Relaxed structures: ErNiSb

Biaxial strain was applied to ErNiSb in the (110) plane. Positive strain is tensile. The atoms and the rest of the lattice relaxed, so that the only stress is the imposed one.

ErNiSb (F-43m), -1% biaxial strain in the (110) plane, spin-polarized, relaxed in PBEsol:
{"group": "Imm2", "cell": {"a": 4.376, "b": 4.453, "c": 6.189}, "sites": [["Er", "2a", 0, 0, 0.9987], ["Ni", "2b", 0, 0.5, 0.7509], ["Sb", "2a", 0, 0, 0.5004]]}

ErNiSb (F-43m), -1% biaxial strain in the (110) plane, spin-polarized, relaxed in r2SCAN:
{"group": "Imm2", "cell": {"a": 4.393, "b": 4.466, "c": 6.213}, "sites": [["Er", "2a", 0, 0, 0.999], ["Ni", "2b", 0, 0.5, 0.7507], ["Sb", "2a", 0, 0, 0.5003]]}

ErNiSb (F-43m), -1% biaxial strain in the (110) plane, spin-polarized, relaxed in HSE06:
{"group": "Imm2", "cell": {"a": 4.396, "b": 4.469, "c": 6.218}, "sites": [["Er", "2a", 0, 0, 0.9991], ["Ni", "2b", 0, 0.5, 0.7507], ["Sb", "2a", 0, 0, 0.5003]]}

ErNiSb (F-43m), +1% biaxial strain in the (110) plane, spin-polarized, relaxed in PBEsol:
{"group": "Imm2", "cell": {"a": 4.387, "b": 4.465, "c": 6.314}, "sites": [["Er", "2a", 0, 0, 0.9986], ["Ni", "2b", 0, 0.5, 0.751], ["Sb", "2a", 0, 0, 0.5004]]}

ErNiSb (F-43m), +1% biaxial strain in the (110) plane, spin-polarized, relaxed in r2SCAN:
{"group": "Imm2", "cell": {"a": 4.408, "b": 4.482, "c": 6.338}, "sites": [["Er", "2a", 0, 0, 0.999], ["Ni", "2b", 0, 0.5, 0.7507], ["Sb", "2a", 0, 0, 0.5003]]}

ErNiSb (F-43m), +1% biaxial strain in the (110) plane, spin-polarized, relaxed in HSE06:
{"group": "Imm2", "cell": {"a": 4.413, "b": 4.485, "c": 6.343}, "sites": [["Er", "2a", 0, 0, 0.001], ["Ni", "2b", 0, 0.5, 0.2493], ["Sb", "2a", 0, 0, 0.4997]]}

ErNiSb (F-43m), +2% biaxial strain in the (110) plane, spin-polarized, relaxed in PBEsol:
{"group": "Imm2", "cell": {"a": 4.354, "b": 4.509, "c": 6.376}, "sites": [["Er", "2a", 0, 0, 0.9972], ["Ni", "2b", 0, 0.5, 0.752], ["Sb", "2a", 0, 0, 0.5008]]}

ErNiSb (F-43m), +2% biaxial strain in the (110) plane, spin-polarized, relaxed in r2SCAN:
{"group": "Imm2", "cell": {"a": 4.38, "b": 4.526, "c": 6.401}, "sites": [["Er", "2a", 0, 0, 0.998], ["Ni", "2b", 0, 0.5, 0.7515], ["Sb", "2a", 0, 0, 0.5005]]}

ErNiSb (F-43m), +2% biaxial strain in the (110) plane, spin-polarized, relaxed in HSE06:
{"group": "Imm2", "cell": {"a": 4.385, "b": 4.53, "c": 6.406}, "sites": [["Er", "2a", 0, 0, 0.9981], ["Ni", "2b", 0, 0.5, 0.7514], ["Sb", "2a", 0, 0, 0.5005]]}

ErNiSb (F-43m), +2% biaxial strain in the (110) plane, other dimensions held, spin-polarized, relaxed in PBEsol:
{"group": "Imm2", "cell": {"a": 4.42, "b": 4.509, "c": 6.376}, "sites": [["Er", "2a", 0, 0, 0.9984], ["Ni", "2b", 0, 0.5, 0.7513], ["Sb", "2a", 0, 0, 0.5002]]}

ErNiSb (F-43m), +2% biaxial strain in the (110) plane, other dimensions held, spin-polarized, relaxed in r2SCAN:
{"group": "Imm2", "cell": {"a": 4.437, "b": 4.526, "c": 6.401}, "sites": [["Er", "2a", 0, 0, 0.9988], ["Ni", "2b", 0, 0.5, 0.751], ["Sb", "2a", 0, 0, 0.5002]]}

ErNiSb (F-43m), +2% biaxial strain in the (110) plane, other dimensions held, spin-polarized, relaxed in HSE06:
{"group": "Imm2", "cell": {"a": 4.441, "b": 4.53, "c": 6.406}, "sites": [["Er", "2a", 0, 0, 0.9989], ["Ni", "2b", 0, 0.5, 0.7509], ["Sb", "2a", 0, 0, 0.5002]]}
